Relaxed structures: CuPdP

In CuPdP, every Cu atom was replaced by Li, Zn or Ag. Each began in the structure of CuPdP, and the atoms and the lattice relaxed within its symmetry.

CuPdP (F-43m), relaxed in PBEsol (our DFT code):
{"group": "F-43m", "cell": {"a": 5.543}, "sites": [["Cu", "4b", 0, 0, 0.5], ["P", "4c", 0.25, 0.25, 0.25], ["Pd", "4a", 0, 0, 0]]}

CuPdP (F-43m), relaxed in LDA (VASP):
{"group": "F-43m", "cell": {"a": 5.508}, "sites": [["Cu", "4b", 0, 0, 0.5], ["P", "4c", 0.25, 0.25, 0.25], ["Pd", "4a", 0, 0, 0]]}

CuPdP (F-43m), relaxed in rMS-RPBEl (VASP):
{"group": "F-43m", "cell": {"a": 5.574}, "sites": [["Cu", "4b", 0, 0, 0.5], ["P", "4c", 0.25, 0.25, 0.25], ["Pd", "4a", 0, 0, 0]]}

CuPdP (F-43m), relaxed in SCAN (GPAW):
{"group": "F-43m", "cell": {"a": 5.57}, "sites": [["Cu", "4b", 0, 0, 0.5], ["P", "4c", 0.25, 0.25, 0.25], ["Pd", "4a", 0, 0, 0]]}

CuPdP (F-43m), relaxed in HSE06 (our DFT code):
{"group": "F-43m", "cell": {"a": 5.591}, "sites": [["Cu", "4b", 0, 0, 0.5], ["P", "4c", 0.25, 0.25, 0.25], ["Pd", "4a", 0, 0, 0]]}

CuPdP (F-43m), relaxed in HSE12s (our DFT code):
{"group": "F-43m", "cell": {"a": 5.593}, "sites": [["Cu", "4b", 0, 0, 0.5], ["P", "4c", 0.25, 0.25, 0.25], ["Pd", "4a", 0, 0, 0]]}

CuPdP (F-43m), relaxed in vdW-DF-cx (SIESTA):
{"group": "F-43m", "cell": {"a": 5.588}, "sites": [["Cu", "4b", 0, 0, 0.5], ["P", "4c", 0.25, 0.25, 0.25], ["Pd", "4a", 0, 0, 0]]}

LiPdP (F-43m), relaxed in PBEsol (our DFT code):
{"group": "F-43m", "cell": {"a": 5.578}, "sites": [["Li", "4b", 0, 0, 0.5], ["P", "4c", 0.25, 0.25, 0.25], ["Pd", "4a", 0, 0, 0]]}

LiPdP (F-43m), relaxed in rMS-RPBEl (VASP):
{"group": "F-43m", "cell": {"a": 5.633}, "sites": [["Li", "4b", 0, 0, 0.5], ["P", "4c", 0.25, 0.25, 0.25], ["Pd", "4a", 0, 0, 0]]}

LiPdP (F-43m), relaxed in SCAN (GPAW):
{"group": "F-43m", "cell": {"a": 5.612}, "sites": [["Li", "4b", 0, 0, 0.5], ["P", "4c", 0.25, 0.25, 0.25], ["Pd", "4a", 0, 0, 0]]}

LiPdP (F-43m), relaxed in HSE06 (our DFT code):
{"group": "F-43m", "cell": {"a": 5.602}, "sites": [["Li", "4b", 0, 0, 0.5], ["P", "4c", 0.25, 0.25, 0.25], ["Pd", "4a", 0, 0, 0]]}

LiPdP (F-43m), relaxed in HSE12s (our DFT code):
{"group": "F-43m", "cell": {"a": 5.599}, "sites": [["Li", "4b", 0, 0, 0.5], ["P", "4c", 0.25, 0.25, 0.25], ["Pd", "4a", 0, 0, 0]]}

LiPdP (F-43m), relaxed in vdW-DF-cx (SIESTA):
{"group": "F-43m", "cell": {"a": 5.645}, "sites": [["Li", "4b", 0, 0, 0.5], ["P", "4c", 0.25, 0.25, 0.25], ["Pd", "4a", 0, 0, 0]]}

ZnPdP (F-43m), unstable to distortion according to a learned potential, relaxed in PBEsol (our DFT code):
{"group": "F-43m", "cell": {"a": 5.694}, "sites": [["P", "4c", 0.25, 0.25, 0.25], ["Pd", "4a", 0, 0, 0], ["Zn", "4b", 0, 0, 0.5]]}

ZnPdP (F-43m), unstable to distortion according to a learned potential, relaxed in rMS-RPBEl (VASP):
{"group": "F-43m", "cell": {"a": 5.739}, "sites": [["P", "4c", 0.25, 0.25, 0.25], ["Pd", "4a", 0, 0, 0], ["Zn", "4b", 0, 0, 0.5]]}

ZnPdP (F-43m), unstable to distortion according to a learned potential, relaxed in SCAN (GPAW):
{"group": "F-43m", "cell": {"a": 5.713}, "sites": [["P", "4c", 0.25, 0.25, 0.25], ["Pd", "4a", 0, 0, 0], ["Zn", "4b", 0, 0, 0.5]]}

ZnPdP (F-43m), unstable to distortion according to a learned potential, relaxed in HSE06 (our DFT code):
{"group": "F-43m", "cell": {"a": 5.746}, "sites": [["P", "4c", 0.25, 0.25, 0.25], ["Pd", "4a", 0, 0, 0], ["Zn", "4b", 0, 0, 0.5]]}

ZnPdP (F-43m), unstable to distortion according to a learned potential, relaxed in HSE12s (our DFT code):
{"group": "F-43m", "cell": {"a": 5.748}, "sites": [["P", "4c", 0.25, 0.25, 0.25], ["Pd", "4a", 0, 0, 0], ["Zn", "4b", 0, 0, 0.5]]}

ZnPdP (F-43m), unstable to distortion according to a learned potential, relaxed in vdW-DF-cx (SIESTA):
{"group": "F-43m", "cell": {"a": 5.737}, "sites": [["P", "4c", 0.25, 0.25, 0.25], ["Pd", "4a", 0, 0, 0], ["Zn", "4b", 0, 0, 0.5]]}

AgPdP (F-43m), relaxed in PBEsol (our DFT code):
{"group": "F-43m", "cell": {"a": 5.798}, "sites": [["Ag", "4b", 0, 0, 0.5], ["P", "4c", 0.25, 0.25, 0.25], ["Pd", "4a", 0, 0, 0]]}

AgPdP (F-43m), relaxed in LDA (VASP):
{"group": "F-43m", "cell": {"a": 5.756}, "sites": [["Ag", "4b", 0, 0, 0.5], ["P", "4c", 0.25, 0.25, 0.25], ["Pd", "4a", 0, 0, 0]]}

AgPdP (F-43m), relaxed in rMS-RPBEl (VASP):
{"group": "F-43m", "cell": {"a": 5.839}, "sites": [["Ag", "4b", 0, 0, 0.5], ["P", "4c", 0.25, 0.25, 0.25], ["Pd", "4a", 0, 0, 0]]}

AgPdP (F-43m), relaxed in SCAN (GPAW):
{"group": "F-43m", "cell": {"a": 5.84}, "sites": [["Ag", "4b", 0, 0, 0.5], ["P", "4c", 0.25, 0.25, 0.25], ["Pd", "4a", 0, 0, 0]]}

AgPdP (F-43m), relaxed in HSE06 (our DFT code):
{"group": "F-43m", "cell": {"a": 5.852}, "sites": [["Ag", "4b", 0, 0, 0.5], ["P", "4c", 0.25, 0.25, 0.25], ["Pd", "4a", 0, 0, 0]]}

AgPdP (F-43m), relaxed in HSE12s (our DFT code):
{"group": "F-43m", "cell": {"a": 5.853}, "sites": [["Ag", "4b", 0, 0, 0.5], ["P", "4c", 0.25, 0.25, 0.25], ["Pd", "4a", 0, 0, 0]]}

AgPdP (F-43m), relaxed in vdW-DF-cx (SIESTA):
{"group": "F-43m", "cell": {"a": 5.85}, "sites": [["Ag", "4b", 0, 0, 0.5], ["P", "4c", 0.25, 0.25, 0.25], ["Pd", "4a", 0, 0, 0]]}

LiPdP (F-43m), held on the lattice of CuPdP, relaxed in r2SCAN (our DFT code):
{"group": "F-43m", "cell": {"a": 5.583}, "sites": [["Li", "4b", 0, 0, 0.5], ["P", "4c", 0.25, 0.25, 0.25], ["Pd", "4a", 0, 0, 0]]}

LiPdP (F-43m), held on the lattice of CuPdP, relaxed in PBEsol (our DFT code):
{"group": "F-43m", "cell": {"a": 5.543}, "sites": [["Li", "4b", 0, 0, 0.5], ["P", "4c", 0.25, 0.25, 0.25], ["Pd", "4a", 0, 0, 0]]}

LiPdP (F-43m), held on the lattice of CuPdP, relaxed in rMS-RPBEl (VASP):
{"group": "F-43m", "cell": {"a": 5.574}, "sites": [["Li", "4b", 0, 0, 0.5], ["P", "4c", 0.25, 0.25, 0.25], ["Pd", "4a", 0, 0, 0]]}

LiPdP (F-43m), held on the lattice of CuPdP, relaxed in SCAN (GPAW):
{"group": "F-43m", "cell": {"a": 5.57}, "sites": [["Li", "4b", 0, 0, 0.5], ["P", "4c", 0.25, 0.25, 0.25], ["Pd", "4a", 0, 0, 0]]}

LiPdP (F-43m), held on the lattice of CuPdP, relaxed in HSE06 (our DFT code):
{"group": "F-43m", "cell": {"a": 5.591}, "sites": [["Li", "4b", 0, 0, 0.5], ["P", "4c", 0.25, 0.25, 0.25], ["Pd", "4a", 0, 0, 0]]}

LiPdP (F-43m), held on the lattice of CuPdP, relaxed in HSE12s (our DFT code):
{"group": "F-43m", "cell": {"a": 5.593}, "sites": [["Li", "4b", 0, 0, 0.5], ["P", "4c", 0.25, 0.25, 0.25], ["Pd", "4a", 0, 0, 0]]}

LiPdP (F-43m), held on the lattice of CuPdP, relaxed in vdW-DF-cx (SIESTA):
{"group": "F-43m", "cell": {"a": 5.588}, "sites": [["Li", "4b", 0, 0, 0.5], ["P", "4c", 0.25, 0.25, 0.25], ["Pd", "4a", 0, 0, 0]]}
